Monoclinic BaSr3Cd4In4 from first principles

BaSr3Cd4In4 was derived from BaZnIn (C2/m) by replacing 75% of the Ba by Sr in an ordered pattern, then replacing Zn by Cd.

Method
The geometry is from r2SCAN (500 eV cutoff) under symmetry constraints. Values from the hybrid HSE06, PBEsol and the machine-learned potential PET-OMat-S follow a separate relaxation.

Computing times, on virtual CPUs of a shared AMD EPYC server
Method | k-points | One run
r2SCAN | 6×4×4 | 2 min on 2 CPUs
PBEsol | 6×4×4 | 1.9 min on 1 CPU
HSE06 | 6×4×4 | 1.7 min on 8 CPUs
PET-OMat-S | n/a | under 1 s on 1 CPU
One run is the wall time to compute the 12-atom cell from scratch, at fixed geometry with those k-points, plus any analysis of its bands, orbitals and charges, which differs between methods.

HSE06 tends to make a metal's bands too wide and its moments too large, so a GGA is often nearer to measurement. The density of states is a broadened average over interpolated bands, and can be 20% or more from the value at the Fermi level itself.

Structure
Monoclinic, Pm (No. 6), with a = 8.215 Å, b = 5.082 Å, c = 8.669 Å, β = 90.7°
Cd 1a (0.048, 0, 0.332), 1b (0.558, 1/2, 0.837), 1a (0.941, 0, 0.666), 1b (0.452, 1/2, 0.162)
In 1a (0.451, 0, 0.333), 1b (0.944, 1/2, 0.838), 1a (0.556, 0, 0.664), 1b (0.049, 1/2, 0.161)
Sr 1a (0.747, 0, 0.039), 1a (0.254, 0, 0.965), 1b (0.753, 1/2, 0.460)
Ba 1b (0.247, 1/2, 0.544)

Stability
At 0 K, r2SCAN finds no imaginary vibration at the zone centre.

Properties
Property | r2SCAN | HSE06 | PBEsol | PET-OMat-S
Formation energy (eV/atom) | −0.511 | −0.455 | −0.438 | −0.422
Volume per atom (Å³) | 30.16 | 30.58 | 28.91 | 31.06
Bulk modulus (GPa) | n/a | n/a | 39 | 31
Density of states within 0.4 eV of E_F (states/eV per atom) | 0.49 | 0.43 | 0.53 | n/a
Shear modulus (GPa) | n/a | n/a | 23 | 16
Debye temperature from elasticity (K) | n/a | n/a | 207 | 174
Highest phonon at Γ (cm⁻¹) | 141 | n/a | 144 | 130

It has no band gap in r2SCAN. It has none in HSE06 either.